Cubic NaAg2AlF6 from first principles

The starting structure is a calculated one from the Open Quantum Materials Database.

Method
Structure relaxed by HSE06 in the program VASP. Also run on that structure: RPA@r2SCAN (VASP). Relaxed separately: r2SCAN (VASP).

Computing times, on virtual CPUs of a shared AMD EPYC server
Method | k-points | One run
HSE06 (VASP) | 3×3×3 | not given
r2SCAN (VASP) | 5×5×5 | not given
rSCAN (Quantum ESPRESSO) | 5×5×5 | 2.6 min on 4 CPUs
MS-B86bl (VASP) | 5×5×5 | not given
r2SCANh (VASP) | 3×3×3 | not given
RPA@r2SCAN (VASP) | n/a | not given
HSE06+BSE (VASP) | 6×6×6 | not given
One run is the wall time to compute the 10-atom cell from scratch, at fixed geometry with those k-points, plus any analysis of its bands, orbitals and charges, which differs between methods. Semilocal runs correct the energies, forces and stresses of HSE06 (VASP) for a coarse k-mesh, and a single run's time leaves them out. The time of a method with +BSE in its name includes its semilocal bands and screening, but not the run whose gap it borrows. The RPA's time for a cell covers about twenty starts of its program, on the primitive cell and several k-meshes, which count as one run.

A machine-learned potential finds that this structure, once disturbed, distorts and gains at least 35 meV per atom. The RPA's numerical error is about 5 meV per atom in a crystal with a clear gap and 15 in one without, or at times three times that, so it doesn't resolve smaller differences. The HSE06 k-mesh is coarse, which can put its gap about 0.05 eV off.

Structure
The crystal is cubic (Fm-3m). Its primitive cell in JSON:
{"lattice_angstrom": [[0.0, 4.0001, 4.0001], [4.0001, 0.0, 4.0001], [4.0001, 4.0001, 0.0]], "species": ["F", "F", "F", "F", "F", "F", "Na", "Al", "Ag", "Ag"], "fractional": [[0.7257, 0.2743, 0.2743], [0.2743, 0.7257, 0.7257], [0.2743, 0.7257, 0.2743], [0.7257, 0.2743, 0.7257], [0.2743, 0.2743, 0.7257], [0.7257, 0.7257, 0.2743], [0.0, 0.0, 0.0], [0.5, 0.5, 0.5], [0.25, 0.25, 0.25], [0.75, 0.75, 0.75]]}

Properties
Property | Method and value
Band gap (eV) | HSE06 gives 4.38, r2SCAN gives 2.74
Formation energy (eV/atom) | HSE06 gives −2.534, r2SCAN gives −2.649, RPA@r2SCAN gives −2.580
Volume per atom (Å³) | HSE06 gives 12.80, r2SCAN gives 12.25
Harmonic-mean electron mass (m_e) | HSE06 gives 0.512, r2SCAN gives 0.492

In HSE06 the gap is indirect; the conduction edge is mainly Ag s. Excitons were added by the Bethe-Salpeter equation (HSE06+BSE, in VASP), on r2SCAN bands moved rigidly to the gap of HSE06. In tests, such excitons' binding energies lay 10 to 90% above those of published calculations. The ions are held still. In a polar crystal their screening weakens the real binding, at times severalfold if it is well under 1 eV. In HSE06+BSE, the lowest direct exciton's binding energy is 2.15 eV. The binding energy counts from the smallest direct gap, and that exciton is dark or weak.

Stability
At 0 K, the machine-learned potential PET-MAD-S 1.6 finds it unstable, with imaginary vibration at the zone centre (down to 133i cm⁻¹).